Orthorhombic Sn2C3 from first principles

This crystal was built from Si2C3 (Imm2; itself made from C by substitution) by replacing Si by Sn.

How was it computed?
VASP relaxed the cell in r2SCAN+rVV10, with PBE PAW potentials (C, Sn_d), a 520 eV cutoff, Gaussian smearing of 0.1 eV.

Computing times, on virtual CPUs of a shared Intel Xeon server
Method | k-points | One run
r2SCAN+rVV10 (VASP) | 10×10×10 | 3.7 min on 8 CPUs
r2SCAN-L (VASP) | 10×10×10 | 5.9 min on 4 CPUs
r2SCAN (VASP) | 10×10×10 | 8.2 min on 2 CPUs
One run is the wall time to compute the 10-atom cell from scratch, at fixed geometry with those k-points, plus any analysis of its bands, orbitals and charges, which differs between methods.

An atom moved by 0.8 Å as the cell relaxed, so its bonds may not be those that it was built with. A machine-learned potential finds that this structure, once disturbed, distorts and gains at least 336 meV per atom. The formation energy's elemental references include diamond-cubic C. The density of states is a broadened average over interpolated bands, and can be 20% or more from the value at the Fermi level itself.

Where are the atoms?
The crystal is orthorhombic (Imm2). Its primitive cell in POSCAR format:
Sn2C3
1.0
0 -2.9562 0
-2.9501 0 0
1.475 -1.4781 -15.5082
C Sn
6 4
Direct
0.0392 0.9608 0.9216
0.7433 0.2567 0.5134
0.7176 0.7824 0.5648
0.1893 0.8107 0.6215
0.1611 0.3389 0.6778
0.635 0.365 0.73
0.9892 0.5108 0.0216
0.3931 0.6069 0.2139
0.2968 0.2032 0.4064
0.5854 0.9146 0.8292

What does the calculation predict?
Property | r2SCAN+rVV10
Formation energy (eV/atom) | 1.135
Volume per atom (Å³) | 13.52
Density of states at E_F (states/eV per atom) | 0.22

It has no band gap in r2SCAN+rVV10, and the states at the Fermi level are mainly C p and Sn p.

What is known of its stability?
In r2SCAN+rVV10 it is unstable against its elements.